Relaxed structures: MgZn2O3

Biaxial strain was applied to MgZn2O3 in the (100) plane. Positive strain is tensile. Indices refer to the conventional cell of the ordered crystal (Cm). On the hexagonal axes of the simpler crystal in which Mg and Zn aren't told apart, (100) is of the type {10-12}. The atoms and the rest of the lattice relaxed, so that the only stress is the imposed one.

MgZn2O3 (Cm), -1.2% biaxial strain in the (100) plane, relaxed in PBEsol (VASP):
{"group": "Cm", "cell": {"a": 11.916, "b": 3.222, "c": 7.561, "beta": 103.97}, "sites": [["Mg", "2a", 0.3903, 0.5, 0.779], ["Mg", "2a", 0.4445, 0.5, 0.3855], ["O", "2a", 0.0932, 0, 0.5695], ["O", "2a", 0.1503, 0, 0.1838], ["O", "2a", 0.2625, 0.5, 0.9027], ["O", "2a", 0.3196, 0.5, 0.5161], ["O", "2a", 0.4276, 0, 0.2361], ["O", "2a", 0.4835, 0, 0.8481], ["Zn", "2a", 0.0551, 0.5, 0.1102], ["Zn", "2a", 0.1121, 0.5, 0.725], ["Zn", "2a", 0.2232, 0, 0.448], ["Zn", "2a", 0.2774, 0, 0.0567]]}

MgZn2O3 (Cm), +1.2% biaxial strain in the (100) plane, relaxed in PBEsol (VASP):
{"group": "Cm", "cell": {"a": 11.636, "b": 3.3, "c": 7.744, "beta": 104.89}, "sites": [["Mg", "2a", 0.3909, 0.5, 0.7775], ["Mg", "2a", 0.4437, 0.5, 0.3832], ["O", "2a", 0.0945, 0, 0.5738], ["O", "2a", 0.1495, 0, 0.1839], ["O", "2a", 0.2641, 0.5, 0.907], ["O", "2a", 0.3186, 0.5, 0.5162], ["O", "2a", 0.4287, 0, 0.2403], ["O", "2a", 0.4832, 0, 0.8485], ["Zn", "2a", 0.0548, 0.5, 0.109], ["Zn", "2a", 0.1116, 0.5, 0.7218], ["Zn", "2a", 0.2233, 0, 0.4461], ["Zn", "2a", 0.2765, 0, 0.0532]]}

MgZn2O3 (Cm), +2.4% biaxial strain in the (100) plane, relaxed in PBEsol (VASP):
{"group": "Cm", "cell": {"a": 11.507, "b": 3.339, "c": 7.836, "beta": 105.45}, "sites": [["Mg", "2a", 0.391, 0.5, 0.7769], ["Mg", "2a", 0.4432, 0.5, 0.3823], ["O", "2a", 0.0954, 0, 0.5759], ["O", "2a", 0.149, 0, 0.1836], ["O", "2a", 0.265, 0.5, 0.909], ["O", "2a", 0.318, 0.5, 0.516], ["O", "2a", 0.4294, 0, 0.2424], ["O", "2a", 0.483, 0, 0.8484], ["Zn", "2a", 0.0546, 0.5, 0.1085], ["Zn", "2a", 0.1114, 0.5, 0.7205], ["Zn", "2a", 0.2232, 0, 0.4453], ["Zn", "2a", 0.2762, 0, 0.0517]]}

MgZn2O3 (Cm), +2.4% biaxial strain in the (100) plane, other dimensions held, relaxed in PBEsol (VASP):
{"group": "Cm", "cell": {"a": 11.79, "b": 3.339, "c": 7.836, "beta": 104.72}, "sites": [["Mg", "2a", 0.3908, 0.5, 0.7776], ["Mg", "2a", 0.4437, 0.5, 0.3833], ["O", "2a", 0.0945, 0, 0.5737], ["O", "2a", 0.1495, 0, 0.1839], ["O", "2a", 0.2638, 0.5, 0.9069], ["O", "2a", 0.3184, 0.5, 0.5161], ["O", "2a", 0.4286, 0, 0.2395], ["O", "2a", 0.4834, 0, 0.8487], ["Zn", "2a", 0.055, 0.5, 0.1089], ["Zn", "2a", 0.1119, 0.5, 0.7224], ["Zn", "2a", 0.223, 0, 0.446], ["Zn", "2a", 0.2768, 0, 0.0537]]}
